Relaxed structures: Cu9GaAl2

In Cu9GaAl2, one Al atom in 8 was replaced by Si, Cd or Pb. All runs used one cell of 48 atoms, in which the atoms and the lattice relaxed.

Cu9GaAl2 (P4/mmm), relaxed in r2SCAN:
{"group": "P4/mmm", "cell": {"a": 3.649, "c": 10.905}, "sites": [["Al", "2h", 0.5, 0.5, 0.3337], ["Cu", "1a", 0, 0, 0], ["Cu", "2e", 0, 0.5, 0.5], ["Cu", "2g", 0, 0, 0.3332], ["Cu", "4i", 0, 0.5, 0.1672], ["Ga", "1c", 0.5, 0.5, 0]]}

Cu9GaAl2 (P4/mmm), relaxed in PBEsol:
{"group": "P4/mmm", "cell": {"a": 3.639, "c": 10.865}, "sites": [["Al", "2h", 0.5, 0.5, 0.3336], ["Cu", "1a", 0, 0, 0], ["Cu", "2e", 0, 0.5, 0.5], ["Cu", "2g", 0, 0, 0.3332], ["Cu", "4i", 0, 0.5, 0.1671], ["Ga", "1c", 0.5, 0.5, 0]]}

Si substituting for Al in Cu9GaAl2 (P4/mmm), 1 in 8, relaxed in r2SCAN:
{"group": "I4mm", "cell": {"a": 7.312, "c": 21.642}, "sites": [["Al", "2a", 0, 0, 0.0826], ["Al", "2a", 0, 0, 0.5847], ["Al", "2a", 0, 0, 0.9168], ["Al", "4b", 0, 0.5, 0.0821], ["Al", "4b", 0, 0.5, 0.4169], ["Cu", "8c", 0.2479, 0.2479, 0.4166], ["Cu", "8c", 0.2495, 0.2495, 0.2505], ["Cu", "8c", 0.2495, 0.2495, 0.5829], ["Cu", "8d", 0, 0.2466, 0.3345], ["Cu", "8d", 0, 0.2468, 0.4992], ["Cu", "8d", 0, 0.2504, 0.9995], ["Cu", "8d", 0, 0.2507, 0.8341], ["Cu", "8d", 0, 0.2507, 0.1659], ["Cu", "8d", 0, 0.251, 0.6669], ["Ga", "2a", 0, 0, 0.2484], ["Ga", "2a", 0, 0, 0.7505], ["Ga", "4b", 0, 0.5, 0.251], ["Si", "2a", 0, 0, 0.4168]]}

Si substituting for Al in Cu9GaAl2 (P4/mmm), 1 in 8, relaxed in PBEsol:
{"group": "I4mm", "cell": {"a": 7.286, "c": 21.6}, "sites": [["Al", "2a", 0, 0, 0.0827], ["Al", "2a", 0, 0, 0.5846], ["Al", "2a", 0, 0, 0.9167], ["Al", "4b", 0, 0.5, 0.0823], ["Al", "4b", 0, 0.5, 0.4168], ["Cu", "8c", 0.2479, 0.2479, 0.4166], ["Cu", "8c", 0.2495, 0.2495, 0.2504], ["Cu", "8c", 0.2495, 0.2495, 0.583], ["Cu", "8d", 0, 0.2468, 0.3344], ["Cu", "8d", 0, 0.247, 0.4992], ["Cu", "8d", 0, 0.2504, 0.9995], ["Cu", "8d", 0, 0.2506, 0.834], ["Cu", "8d", 0, 0.2507, 0.166], ["Cu", "8d", 0, 0.2509, 0.6669], ["Ga", "2a", 0, 0, 0.2486], ["Ga", "2a", 0, 0, 0.7505], ["Ga", "4b", 0, 0.5, 0.2509], ["Si", "2a", 0, 0, 0.4168]]}

Cd substituting for Al in Cu9GaAl2 (P4/mmm), 1 in 8, relaxed in r2SCAN:
{"group": "I4mm", "cell": {"a": 7.313, "c": 21.942}, "sites": [["Al", "2a", 0, 0, 0.0837], ["Al", "2a", 0, 0, 0.5826], ["Al", "2a", 0, 0, 0.917], ["Al", "4b", 0, 0.5, 0.0844], ["Al", "4b", 0, 0.5, 0.4168], ["Cd", "2a", 0, 0, 0.4167], ["Cu", "8c", 0.2442, 0.2442, 0.9166], ["Cu", "8c", 0.2493, 0.2493, 0.7492], ["Cu", "8c", 0.2494, 0.2494, 0.0842], ["Cu", "8d", 0, 0.2488, 0.8329], ["Cu", "8d", 0, 0.2491, 0.0008], ["Cu", "8d", 0, 0.2491, 0.1667], ["Cu", "8d", 0, 0.2492, 0.6661], ["Cu", "8d", 0, 0.2565, 0.5022], ["Cu", "8d", 0, 0.257, 0.3313], ["Ga", "2a", 0, 0, 0.251], ["Ga", "2a", 0, 0, 0.7494], ["Ga", "4b", 0, 0.5, 0.2486]]}

Cd substituting for Al in Cu9GaAl2 (P4/mmm), 1 in 8, relaxed in PBEsol:
{"group": "I4mm", "cell": {"a": 7.292, "c": 21.854}, "sites": [["Al", "2a", 0, 0, 0.0838], ["Al", "2a", 0, 0, 0.5827], ["Al", "2a", 0, 0, 0.9169], ["Al", "4b", 0, 0.5, 0.0843], ["Al", "4b", 0, 0.5, 0.4167], ["Cd", "2a", 0, 0, 0.4166], ["Cu", "8c", 0.2445, 0.2445, 0.9166], ["Cu", "8c", 0.2493, 0.2493, 0.7492], ["Cu", "8c", 0.2495, 0.2495, 0.0842], ["Cu", "8d", 0, 0.2489, 0.8328], ["Cu", "8d", 0, 0.2491, 0.0008], ["Cu", "8d", 0, 0.2493, 0.1668], ["Cu", "8d", 0, 0.2494, 0.6662], ["Cu", "8d", 0, 0.256, 0.502], ["Cu", "8d", 0, 0.2564, 0.3314], ["Ga", "2a", 0, 0, 0.2508], ["Ga", "2a", 0, 0, 0.7495], ["Ga", "4b", 0, 0.5, 0.2488]]}

Pb substituting for Al in Cu9GaAl2 (P4/mmm), 1 in 8, relaxed in r2SCAN:
{"group": "I4mm", "cell": {"a": 7.37, "c": 21.807}, "sites": [["Al", "2a", 0, 0, 0.0833], ["Al", "2a", 0, 0, 0.5838], ["Al", "2a", 0, 0, 0.9171], ["Al", "4b", 0, 0.5, 0.0854], ["Al", "4b", 0, 0.5, 0.4168], ["Cu", "8c", 0.2411, 0.2411, 0.9166], ["Cu", "8c", 0.2491, 0.2491, 0.7488], ["Cu", "8c", 0.2494, 0.2494, 0.0846], ["Cu", "8d", 0, 0.2487, 0.1664], ["Cu", "8d", 0, 0.2488, 0.6665], ["Cu", "8d", 0, 0.249, 0.8327], ["Cu", "8d", 0, 0.2493, 0.001], ["Cu", "8d", 0, 0.2601, 0.5039], ["Cu", "8d", 0, 0.2605, 0.3296], ["Ga", "2a", 0, 0, 0.2496], ["Ga", "2a", 0, 0, 0.75], ["Ga", "4b", 0, 0.5, 0.2476], ["Pb", "2a", 0, 0, 0.4167]]}

Pb substituting for Al in Cu9GaAl2 (P4/mmm), 1 in 8, relaxed in PBEsol:
{"group": "I4mm", "cell": {"a": 7.342, "c": 21.767}, "sites": [["Al", "2a", 0, 0, 0.0834], ["Al", "2a", 0, 0, 0.5838], ["Al", "2a", 0, 0, 0.917], ["Al", "4b", 0, 0.5, 0.0854], ["Al", "4b", 0, 0.5, 0.4167], ["Cu", "8c", 0.2413, 0.2413, 0.9166], ["Cu", "8c", 0.2491, 0.2491, 0.7489], ["Cu", "8c", 0.2494, 0.2494, 0.0846], ["Cu", "8d", 0, 0.2488, 0.1665], ["Cu", "8d", 0, 0.2488, 0.6665], ["Cu", "8d", 0, 0.2491, 0.8327], ["Cu", "8d", 0, 0.2493, 0.001], ["Cu", "8d", 0, 0.2598, 0.5037], ["Cu", "8d", 0, 0.2599, 0.3297], ["Ga", "2a", 0, 0, 0.2496], ["Ga", "2a", 0, 0, 0.75], ["Ga", "4b", 0, 0.5, 0.2477], ["Pb", "2a", 0, 0, 0.4167]]}
